Relaxed structures: Mo3VSeTe7

In Mo3VSeTe7, one Te atom in 21 (site 6 of 7) was replaced by S, Sb or Bi. All runs used one cell of 36 atoms, in which the atoms and the lattice relaxed.

Mo3VSeTe7 (P3m1), spin-polarized, relaxed in r2SCAN+rVV10 (our DFT code):
{"group": "P3m1", "cell": {"a": 3.524, "c": 27.973}, "sites": [["Mo", "1a", 0, 0, 0.1207], ["Mo", "1a", 0, 0, 0.6268], ["Mo", "1b", "1/3", "2/3", 0.8818], ["Se", "1a", 0, 0, 0.938], ["Te", "1a", 0, 0, 0.3109], ["Te", "1a", 0, 0, 0.4364], ["Te", "1a", 0, 0, 0.8169], ["Te", "1b", "1/3", "2/3", 0.0563], ["Te", "1b", "1/3", "2/3", 0.1851], ["Te", "1b", "1/3", "2/3", 0.5623], ["Te", "1b", "1/3", "2/3", 0.6911], ["V", "1b", "1/3", "2/3", 0.3737]]}

Mo3VSeTe7 (P3m1), spin-polarized, relaxed in rVV10 (our DFT code):
{"group": "P3m1", "cell": {"a": 3.579, "c": 27.995}, "sites": [["Mo", "1a", 0, 0, 0.3731], ["Mo", "1a", 0, 0, 0.8798], ["Mo", "1b", "1/3", "2/3", 0.1177], ["Se", "1a", 0, 0, 0.0607], ["Te", "1a", 0, 0, 0.1837], ["Te", "1a", 0, 0, 0.5629], ["Te", "1a", 0, 0, 0.6899], ["Te", "1b", "1/3", "2/3", 0.3078], ["Te", "1b", "1/3", "2/3", 0.4387], ["Te", "1b", "1/3", "2/3", 0.8143], ["Te", "1b", "1/3", "2/3", 0.9451], ["V", "1b", "1/3", "2/3", 0.6264]]}

Mo3VSeTe7 (P3m1), spin-polarized, relaxed in BEEF-vdW (VASP):
{"group": "P3m1", "cell": {"a": 3.552, "c": 28.933}, "sites": [["Mo", "1a", 0, 0, 0.3735], ["Mo", "1a", 0, 0, 0.8786], ["Mo", "1b", "1/3", "2/3", 0.119], ["Se", "1a", 0, 0, 0.064], ["Te", "1a", 0, 0, 0.1825], ["Te", "1a", 0, 0, 0.5647], ["Te", "1a", 0, 0, 0.6874], ["Te", "1b", "1/3", "2/3", 0.3106], ["Te", "1b", "1/3", "2/3", 0.4366], ["Te", "1b", "1/3", "2/3", 0.8156], ["Te", "1b", "1/3", "2/3", 0.9416], ["V", "1b", "1/3", "2/3", 0.626]]}

S substituting for Te (site 6 of 7) in Mo3VSeTe7 (P3m1), 1 in 21, spin-polarized, relaxed in r2SCAN+rVV10 (our DFT code):
{"group": "P31m", "cell": {"a": 6.077, "c": 27.941}, "sites": [["Mo", "1a", 0, 0, 0.3739], ["Mo", "1a", 0, 0, 0.8785], ["Mo", "2b", "1/3", "2/3", 0.3737], ["Mo", "2b", "1/3", "2/3", 0.8781], ["Mo", "3c", 0, 0.6667, 0.1176], ["S", "1a", 0, 0, 0.6779], ["Se", "1a", 0, 0, 0.0612], ["Se", "2b", "1/3", "2/3", 0.0612], ["Te", "1a", 0, 0, 0.1827], ["Te", "1a", 0, 0, 0.5618], ["Te", "2b", "1/3", "2/3", 0.1827], ["Te", "2b", "1/3", "2/3", 0.5677], ["Te", "2b", "1/3", "2/3", 0.6917], ["Te", "3c", 0, 0.6661, 0.4385], ["Te", "3c", 0, 0.6661, 0.9429], ["Te", "3c", 0, 0.6669, 0.3091], ["Te", "3c", 0, 0.668, 0.8136], ["V", "3c", 0, 0.6825, 0.6297]]}

S substituting for Te (site 6 of 7) in Mo3VSeTe7 (P3m1), 1 in 21, spin-polarized, relaxed in rVV10 (our DFT code):
{"group": "P31m", "cell": {"a": 6.169, "c": 27.925}, "sites": [["Mo", "1a", 0, 0, 0.3741], ["Mo", "1a", 0, 0, 0.8783], ["Mo", "2b", "1/3", "2/3", 0.3738], ["Mo", "2b", "1/3", "2/3", 0.8778], ["Mo", "3c", 0, 0.6667, 0.1171], ["S", "1a", 0, 0, 0.6787], ["Se", "1a", 0, 0, 0.0598], ["Se", "2b", "1/3", "2/3", 0.0598], ["Te", "1a", 0, 0, 0.1836], ["Te", "1a", 0, 0, 0.5612], ["Te", "2b", "1/3", "2/3", 0.1836], ["Te", "2b", "1/3", "2/3", 0.5674], ["Te", "2b", "1/3", "2/3", 0.6928], ["Te", "3c", 0, 0.6659, 0.4399], ["Te", "3c", 0, 0.666, 0.9437], ["Te", "3c", 0, 0.667, 0.3082], ["Te", "3c", 0, 0.6682, 0.8121], ["V", "3c", 0, 0.6832, 0.6303]]}

S substituting for Te (site 6 of 7) in Mo3VSeTe7 (P3m1), 1 in 21, spin-polarized, relaxed in BEEF-vdW (VASP):
{"group": "P31m", "cell": {"a": 6.123, "c": 28.939}, "sites": [["Mo", "1a", 0, 0, 0.374], ["Mo", "1a", 0, 0, 0.878], ["Mo", "2b", "1/3", "2/3", 0.3739], ["Mo", "2b", "1/3", "2/3", 0.8777], ["Mo", "3c", 0, "2/3", 0.1189], ["S", "1a", 0, 0, 0.6752], ["Se", "1a", 0, 0, 0.0637], ["Se", "2b", "1/3", "2/3", 0.0637], ["Te", "1a", 0, 0, 0.1825], ["Te", "1a", 0, 0, 0.5623], ["Te", "2b", "1/3", "2/3", 0.1826], ["Te", "2b", "1/3", "2/3", 0.5681], ["Te", "2b", "1/3", "2/3", 0.6892], ["Te", "3c", 0, 0.6662, 0.4372], ["Te", "3c", 0, 0.6663, 0.941], ["Te", "3c", 0, 0.6669, 0.3108], ["Te", "3c", 0, 0.6674, 0.8147], ["V", "3c", 0, 0.6825, 0.6287]]}

Sb substituting for Te (site 6 of 7) in Mo3VSeTe7 (P3m1), 1 in 21, spin-polarized, relaxed in r2SCAN+rVV10 (our DFT code):
{"group": "P31m", "cell": {"a": 6.082, "c": 28.063}, "sites": [["Mo", "1a", 0, 0, 0.3726], ["Mo", "1a", 0, 0, 0.8803], ["Mo", "2b", "1/3", "2/3", 0.3726], ["Mo", "2b", "1/3", "2/3", 0.8804], ["Mo", "3c", 0, 0.6667, 0.1181], ["Sb", "1a", 0, 0, 0.6931], ["Se", "1a", 0, 0, 0.062], ["Se", "2b", "1/3", "2/3", 0.062], ["Te", "1a", 0, 0, 0.1829], ["Te", "1a", 0, 0, 0.5623], ["Te", "2b", "1/3", "2/3", 0.1829], ["Te", "2b", "1/3", "2/3", 0.5622], ["Te", "2b", "1/3", "2/3", 0.6899], ["Te", "3c", 0, 0.6666, 0.3084], ["Te", "3c", 0, 0.6667, 0.816], ["Te", "3c", 0, 0.6667, 0.437], ["Te", "3c", 0, 0.6668, 0.9446], ["V", "3c", 0, 0.6692, 0.6248]]}

Sb substituting for Te (site 6 of 7) in Mo3VSeTe7 (P3m1), 1 in 21, spin-polarized, relaxed in rVV10 (our DFT code) (doubtful):
{"group": "P31m", "cell": {"a": 6.208, "c": 27.746}, "sites": [["Mo", "1a", 0, 0, 0.375], ["Mo", "1a", 0, 0, 0.8767], ["Mo", "2b", "1/3", "2/3", 0.3752], ["Mo", "2b", "1/3", "2/3", 0.8762], ["Mo", "3c", 0, 0.6667, 0.1177], ["Sb", "1a", 0, 0, 0.6907], ["Se", "1a", 0, 0, 0.0601], ["Se", "2b", "1/3", "2/3", 0.0601], ["Te", "1a", 0, 0, 0.1842], ["Te", "1a", 0, 0, 0.5666], ["Te", "2b", "1/3", "2/3", 0.1842], ["Te", "2b", "1/3", "2/3", 0.5629], ["Te", "2b", "1/3", "2/3", 0.6917], ["Te", "3c", 0, 0.6661, 0.9424], ["Te", "3c", 0, 0.6664, 0.3092], ["Te", "3c", 0, 0.6675, 0.4411], ["Te", "3c", 0, 0.6687, 0.8107], ["V", "3c", 0, 0.6593, 0.6275]]}

Sb substituting for Te (site 6 of 7) in Mo3VSeTe7 (P3m1), 1 in 21, spin-polarized, relaxed in BEEF-vdW (VASP):
{"group": "P31m", "cell": {"a": 6.127, "c": 29.009}, "sites": [["Mo", "1a", 0, 0, 0.3733], ["Mo", "1a", 0, 0, 0.8789], ["Mo", "2b", "1/3", "2/3", 0.3733], ["Mo", "2b", "1/3", "2/3", 0.879], ["Mo", "3c", 0, 0.6667, 0.1191], ["Sb", "1a", 0, 0, 0.6916], ["Se", "1a", 0, 0, 0.064], ["Se", "2b", "1/3", "2/3", 0.064], ["Te", "1a", 0, 0, 0.1825], ["Te", "1a", 0, 0, 0.5637], ["Te", "2b", "1/3", "2/3", 0.1825], ["Te", "2b", "1/3", "2/3", 0.5634], ["Te", "2b", "1/3", "2/3", 0.6881], ["Te", "3c", 0, 0.6666, 0.3103], ["Te", "3c", 0, 0.6667, 0.816], ["Te", "3c", 0, 0.6667, 0.4363], ["Te", "3c", 0, 0.6668, 0.942], ["V", "3c", 0, 0.668, 0.6247]]}

Bi substituting for Te (site 6 of 7) in Mo3VSeTe7 (P3m1), 1 in 21, spin-polarized, relaxed in r2SCAN+rVV10 (our DFT code):
{"group": "P31m", "cell": {"a": 6.085, "c": 28.183}, "sites": [["Bi", "1a", 0, 0, 0.6961], ["Mo", "1a", 0, 0, 0.3722], ["Mo", "1a", 0, 0, 0.8806], ["Mo", "2b", "1/3", "2/3", 0.3723], ["Mo", "2b", "1/3", "2/3", 0.8808], ["Mo", "3c", 0, 0.6667, 0.1188], ["Se", "1a", 0, 0, 0.0629], ["Se", "2b", "1/3", "2/3", 0.0628], ["Te", "1a", 0, 0, 0.1833], ["Te", "1a", 0, 0, 0.5625], ["Te", "2b", "1/3", "2/3", 0.1833], ["Te", "2b", "1/3", "2/3", 0.5609], ["Te", "2b", "1/3", "2/3", 0.6888], ["Te", "3c", 0, 0.6664, 0.8167], ["Te", "3c", 0, 0.6666, 0.3082], ["Te", "3c", 0, 0.6669, 0.4363], ["Te", "3c", 0, 0.6669, 0.9448], ["V", "3c", 0, 0.665, 0.6234]]}

Bi substituting for Te (site 6 of 7) in Mo3VSeTe7 (P3m1), 1 in 21, spin-polarized, relaxed in rVV10 (our DFT code):
{"group": "P31m", "cell": {"a": 6.179, "c": 28.214}, "sites": [["Bi", "1a", 0, 0, 0.6967], ["Mo", "1a", 0, 0, 0.3722], ["Mo", "1a", 0, 0, 0.8808], ["Mo", "2b", "1/3", "2/3", 0.3723], ["Mo", "2b", "1/3", "2/3", 0.8809], ["Mo", "3c", 0, 0.6667, 0.1185], ["Se", "1a", 0, 0, 0.0617], ["Se", "2b", "1/3", "2/3", 0.0617], ["Te", "1a", 0, 0, 0.1841], ["Te", "1a", 0, 0, 0.5623], ["Te", "2b", "1/3", "2/3", 0.1841], ["Te", "2b", "1/3", "2/3", 0.5604], ["Te", "2b", "1/3", "2/3", 0.6892], ["Te", "3c", 0, 0.6664, 0.8158], ["Te", "3c", 0, 0.6666, 0.3073], ["Te", "3c", 0, 0.6669, 0.9459], ["Te", "3c", 0, 0.6669, 0.4374], ["V", "3c", 0, 0.6637, 0.6235]]}

Bi substituting for Te (site 6 of 7) in Mo3VSeTe7 (P3m1), 1 in 21, spin-polarized, relaxed in BEEF-vdW (VASP):
{"group": "P31m", "cell": {"a": 6.131, "c": 29.146}, "sites": [["Bi", "1a", 0, 0, 0.6945], ["Mo", "1a", 0, 0, 0.3728], ["Mo", "1a", 0, 0, 0.8797], ["Mo", "2b", "1/3", "2/3", 0.3728], ["Mo", "2b", "1/3", "2/3", 0.8798], ["Mo", "3c", 0, 0.6667, 0.1197], ["Se", "1a", 0, 0, 0.0649], ["Se", "2b", "1/3", "2/3", 0.0649], ["Te", "1a", 0, 0, 0.1828], ["Te", "1a", 0, 0, 0.5636], ["Te", "2b", "1/3", "2/3", 0.1828], ["Te", "2b", "1/3", "2/3", 0.5618], ["Te", "2b", "1/3", "2/3", 0.6867], ["Te", "3c", 0, 0.6663, 0.8171], ["Te", "3c", 0, 0.6666, 0.3102], ["Te", "3c", 0, 0.6668, 0.4355], ["Te", "3c", 0, 0.6669, 0.9425], ["V", "3c", 0, 0.6635, 0.6229]]}
